Relaxed structures: Pt3Pd

Films of Pt3Pd with (0001) faces were cut to different thicknesses. Each has the bulk's composition, and bare surfaces. The in-plane lattice was held at the bulk's, and all atoms relaxed.

Pt3Pd (P63/mmc), relaxed in r2SCAN+SOC:
{"group": "P6_3/mmc", "cell": {"a": 5.496, "c": 4.667}, "sites": [["Pd", "2c", "1/3", "2/3", 0.25], ["Pt", "6h", 0.1663, 0.3327, 0.75]]}

The (0001) surface of Pt3Pd (P63/mmc), 4.6 Å film, relaxed in r2SCAN:
8
Lattice="5.4776 0 0 -2.7388 4.7437 0 0 0 15.3219" pbc="T T F"
Pd 0 3.162 6.351
Pt 1.387 0.801 6.549
Pt 4.091 0.801 6.549
Pt 2.739 3.143 6.549
Pt 0 1.601 8.773
Pt -1.352 3.943 8.773
Pt 1.352 3.943 8.773
Pd 2.739 1.581 8.971

The (0001) surface of Pt3Pd (P63/mmc), 4.6 Å film, relaxed in PBEsol:
8
Lattice="5.4552 0 0 -2.7276 4.7244 0 0 0 15.3219" pbc="T T F"
Pd 0 3.15 6.393
Pt 1.379 0.796 6.553
Pt 4.076 0.796 6.553
Pt 2.728 3.132 6.553
Pt 0 1.592 8.768
Pt -1.349 3.928 8.768
Pt 1.349 3.928 8.768
Pd 2.728 1.575 8.929

The (0001) surface of Pt3Pd (P63/mmc), 4.6 Å film, relaxed in r2SCAN+SOC:
8
Lattice="5.4963 0 0 -2.7482 4.7599 0 0 0 15.3219" pbc="T T F"
Pd 0 3.173 6.389
Pt 1.388 0.801 6.547
Pt 4.109 0.801 6.547
Pt 2.748 3.158 6.547
Pt 0 1.602 8.775
Pt -1.361 3.959 8.775
Pt 1.361 3.959 8.775
Pd 2.748 1.587 8.933

The (0001) surface of Pt3Pd (P63/mmc), 7.0 Å film, relaxed in r2SCAN:
12
Lattice="5.4776 0 0 -2.7388 4.7437 0 0 0 17.6438" pbc="T T F"
Pd 0 3.162 6.402
Pt 1.373 0.793 6.523
Pt 4.105 0.793 6.523
Pt 2.739 3.158 6.523
Pt 0 1.586 8.822
Pd 2.739 1.581 8.822
Pt -1.365 3.951 8.822
Pt 1.365 3.951 8.822
Pt 1.373 0.793 11.12
Pt 4.105 0.793 11.12
Pt 2.739 3.158 11.12
Pd 0 3.162 11.242

The (0001) surface of Pt3Pd (P63/mmc), 7.0 Å film, relaxed in PBEsol:
12
Lattice="5.4552 0 0 -2.7276 4.7244 0 0 0 17.6438" pbc="T T F"
Pd 0 3.15 6.446
Pt 1.367 0.79 6.547
Pt 4.088 0.79 6.547
Pt 2.728 3.145 6.547
Pt 0 1.58 8.822
Pd 2.728 1.575 8.822
Pt -1.359 3.934 8.822
Pt 1.359 3.934 8.822
Pt 1.367 0.79 11.097
Pt 4.088 0.79 11.097
Pt 2.728 3.145 11.097
Pd 0 3.15 11.197

The (0001) surface of Pt3Pd (P63/mmc), 7.0 Å film, relaxed in r2SCAN+SOC:
12
Lattice="5.4963 0 0 -2.7482 4.7599 0 0 0 17.6438" pbc="T T F"
Pd 0 3.173 6.441
Pt 1.377 0.795 6.531
Pt 4.119 0.795 6.531
Pt 2.748 3.17 6.531
Pt 0 1.589 8.822
Pd 2.748 1.587 8.822
Pt -1.372 3.965 8.822
Pt 1.372 3.965 8.822
Pt 1.377 0.795 11.113
Pt 4.119 0.795 11.113
Pt 2.748 3.17 11.113
Pd 0 3.173 11.203

The (0001) surface of Pt3Pd (P63/mmc), 9.3 Å film, relaxed in r2SCAN+SOC:
16
Lattice="5.4963 0 0 -2.7482 4.7599 0 0 0 19.9657" pbc="T T F"
Pd 0 3.173 6.431
Pt 1.379 0.796 6.531
Pt 4.117 0.796 6.531
Pt 2.748 3.168 6.531
Pt 0 1.585 8.821
Pt -1.376 3.968 8.821
Pt 1.376 3.968 8.821
Pd 2.748 1.587 8.857
Pt 1.372 0.792 11.145
Pt 4.124 0.792 11.145
Pd 0 3.173 11.108
Pt 2.748 3.175 11.145
Pt 0 1.592 13.435
Pt -1.369 3.964 13.435
Pt 1.369 3.964 13.435
Pd 2.748 1.587 13.534
